Zr2Si3C5 (R3m)

This crystal was derived from Hf2Si3C5 (R3m; itself made from SiC by substitution) by replacing Hf by Zr.

Method
Structure relaxed by PBEsol in the program VASP. Relaxed separately: the machine-learned potential MACE-MPA-0.

Computing times, on virtual CPUs of a shared server
Method | k-points | One run
PBEsol (VASP) | 12×12×12 | 3.8 min on 2 CPUs
revTPSS (VASP) | 12×12×12 | 4.7 min on 8 CPUs
MACE-MPA-0 | n/a | under 1 s on 1 CPU
One run is the wall time to compute the 10-atom cell from scratch, at fixed geometry with those k-points, plus any analysis of its bands, orbitals and charges, which differs between methods.

A machine-learned potential finds that this structure, once disturbed, distorts and gains at least 185 meV per atom. The formation energy's elemental references include diamond-cubic C.

Structure
The crystal is trigonal (R3m). Its primitive cell in extended XYZ format, in Å:
10
Lattice="-1.6234 2.8118 0 1.6234 2.8118 0 -1.6234 -0.9373 -13.7589" pbc="T T T"
C 0 1.875 -8.405
C -1.623 0.937 -10.882
C 0 3.749 -2.781
C -1.623 2.812 -5.928
C 0 1.875 -13.365
Si 0 1.875 -10.31
Si -1.623 0.937 -12.803
Si -1.623 2.812 -7.809
Zr 0 3.749 -4.975
Zr -1.623 2.812 -1.856

Zr has 4 C at 2.09 to 2.25 Å; Si has 4 C at 1.88 to 1.97 Å.

Stability
At 0 K, MACE-MPA-0 finds it unstable, with imaginary vibration at the zone centre (down to 71i cm⁻¹).

Properties
Method | Band gap (eV) | Formation energy (eV/atom) | Volume per atom (Å³) | Harmonic-mean hole mass (m_e)
PBEsol | 0.95 | −0.058 | 12.56 | 1.57
MACE-MPA-0 | n/a | −0.020 | 12.96 | n/a

In PBEsol the gap is indirect; the valence edge is mainly C p; the conduction edge is mainly Zr d.